Relaxed structures: Sr2ScNbO6

In Sr2ScNbO6, every Sc atom was replaced by Al, Ti or Bi. Each began in the structure of Sr2ScNbO6, and the atoms and the lattice relaxed within its symmetry.

Sr2AlNbO6 (P4/mmm), held on the lattice of Sr2ScNbO6, relaxed in PBEsol (VASP):
{"group": "P4/mmm", "cell": {"a": 4.031, "c": 8.109}, "sites": [["Al", "1c", 0.5, 0.5, 0], ["Nb", "1d", 0.5, 0.5, 0.5], ["O", "2e", 0, 0.5, 0.5], ["O", "2f", 0, 0.5, 0], ["O", "2h", 0.5, 0.5, 0.254], ["Sr", "2g", 0, 0, 0.2149]]}
